VNbCN (R-3m)

This crystal was built from VTiCN (R-3m; itself made from TiN by substitution) by replacing Ti by Nb.

How was it computed?
PBEsol: plane-wave DFT (our DFT code), gave the structure
SevenNet-l3i5: machine-learned potential, relaxed for itself

Computing times, on virtual CPUs of a shared AMD EPYC server
Method | k-points | One run
PBEsol (our DFT code) | 15×15×15 | 52 s on 1 CPU
r2SCAN (our DFT code) | 15×15×15 | 85 s on 1 CPU
MGGAC (VASP) | 15×15×15 | not given
HSE03 (our DFT code) | 12×12×12 | 36 s on 16 CPUs
HSE06 (our DFT code) | 12×12×12 | 41 s on 16 CPUs
SevenNet-l3i5 | n/a | under 1 s on 1 CPU
PBEsol+DMFT (w2dynamics) | 12×12×12 | not given
One run is the wall time to compute the 8-atom cell from scratch, at fixed geometry with those k-points, plus any analysis of its bands, orbitals and charges, which differs between methods. DMFT's k-points and times are for primitive cells, which can have fewer atoms, and one run covers its bands and all the iterations of its loop.

The formation energy's elemental references include diamond-cubic C. The resistivity is only the part that phonons cause in a perfect, ordered crystal, by the Boltzmann equation with harmonic phonons and no thermal expansion. In tests, half of 74 compounds measured 1.1 to 2 times r2SCAN's value, or 1.2 to 2.1 times PBEsol's, in part from their defects. A quarter measured more, carbides often several times as much, and a few about a third less than was computed. With a mean free path under about 3 nm a real metal's resistivity begins to saturate. That is left out, and may be why PBEsol puts titanium's and vanadium's about 25% high. The mean over directions is the inverse of the mean conductivity, and is near a polycrystal's value.

Where are the atoms?
data_VNbCN
_symmetry_space_group_name_H-M 'R-3m'
_symmetry_Int_Tables_number 166
_cell_length_a 3.022
_cell_length_b 3.022
_cell_length_c 29.599
_cell_angle_alpha 90
_cell_angle_beta 90
_cell_angle_gamma 120
loop_
_atom_site_label
_atom_site_fract_x
_atom_site_fract_y
_atom_site_fract_z
C1 0 0 0.2564
N1 0 0 0.5
N2 0 0 0
Nb1 0 0 0.1197
V1 0 0 0.3754

What does the calculation predict?
Formation energy (eV/atom): PBEsol gives −0.854, SevenNet-l3i5 gives −0.725
Volume per atom (Å³): PBEsol gives 9.76, SevenNet-l3i5 gives 10.05
Resistivity from phonons at 300 K (mean over directions), in μΩ cm: PBEsol gives 45.4
Bulk modulus (GPa): PBEsol gives 315

It has no band gap in PBEsol, and the states at the Fermi level are mainly V d and Nb d. It has none in HSE03 or HSE06 either. Dynamical mean-field theory (PBEsol+DMFT in w2dynamics; U = 3.1 eV and J = 0.48 eV on Nb d; U = 5.8 eV and J = 0.64 eV on V d; a static U of 6 eV on N p) describes the paramagnet at 600 K. Such results depend on U and J, and some true Mott insulators stay metals. The paramagnet is a Fermi liquid. It has a mass enhancement of 1.2 and no large unscreened d moment.

What is known of its stability?
At 0 K, PBEsol finds no imaginary vibration in a supercell of 1000 atoms, though SevenNet-l3i5 finds it unstable, with imaginary vibration at the zone centre (down to 175i cm⁻¹).